Relaxed structures: PtNiGe2

Films of PtNiGe2 with (100) faces were cut to different thicknesses. Each has the bulk's composition, and bare surfaces. Indices refer to the conventional cell of the ordered crystal (Pmn21). The in-plane lattice was held at the bulk's, and all atoms relaxed.

The (100) surface of PtNiGe2 (Pmn21), 3.6 Å film, relaxed in PBE (Quantum ESPRESSO):
8
Lattice="5.5839 0 0 0 6.0514 0 0 0 14.8234" pbc="T T F"
Ge 2.792 0 6.007
Ge 5.583 3.026 6.007
Pt 1.396 1.513 7.411
Ni 4.188 1.513 7.412
Ni 1.396 4.538 7.412
Pt 4.188 4.539 7.413
Ge 0.001 0 8.816
Ge 2.792 3.025 8.816

The (100) surface of PtNiGe2 (Pmn21), 5.5 Å film, relaxed in PBE (Quantum ESPRESSO):
12
Lattice="5.5839 0 0 0 6.0514 0 0 0 16.6467" pbc="T T F"
Ge 3.226 5.71 6.505
Pt 1.306 1.163 6.584
Ge 0.347 3.476 6.553
Ni 4.153 1.831 6.898
Ge 5.313 0.403 8.323
Ge 2.374 2.545 8.323
Pt 4.195 4.191 8.323
Ni 1.444 4.809 8.323
Ni 4.153 1.831 9.749
Pt 1.306 1.163 10.063
Ge 0.347 3.476 10.094
Ge 3.226 5.71 10.142

The (100) surface of PtNiGe2 (Pmn21), 7.3 Å film, relaxed in PBE (Quantum ESPRESSO):
16
Lattice="5.5839 0 0 0 6.0514 0 0 0 18.4701" pbc="T T F"
Ge 3.289 5.712 6.383
Ge 0.471 3.486 6.488
Pt 1.349 1.148 6.66
Ni 4.204 1.822 6.839
Pt 4.233 4.205 8.169
Ni 1.442 4.836 8.285
Ge 5.289 0.498 8.422
Ge 2.469 2.498 8.386
Ge 0.295 3.524 10.048
Ge 3.114 5.524 10.084
Ni 4.142 1.81 10.185
Pt 1.351 1.179 10.301
Ni 1.38 4.848 11.631
Pt 4.235 4.174 11.81
Ge 5.113 0.46 11.982
Ge 2.295 2.686 12.087
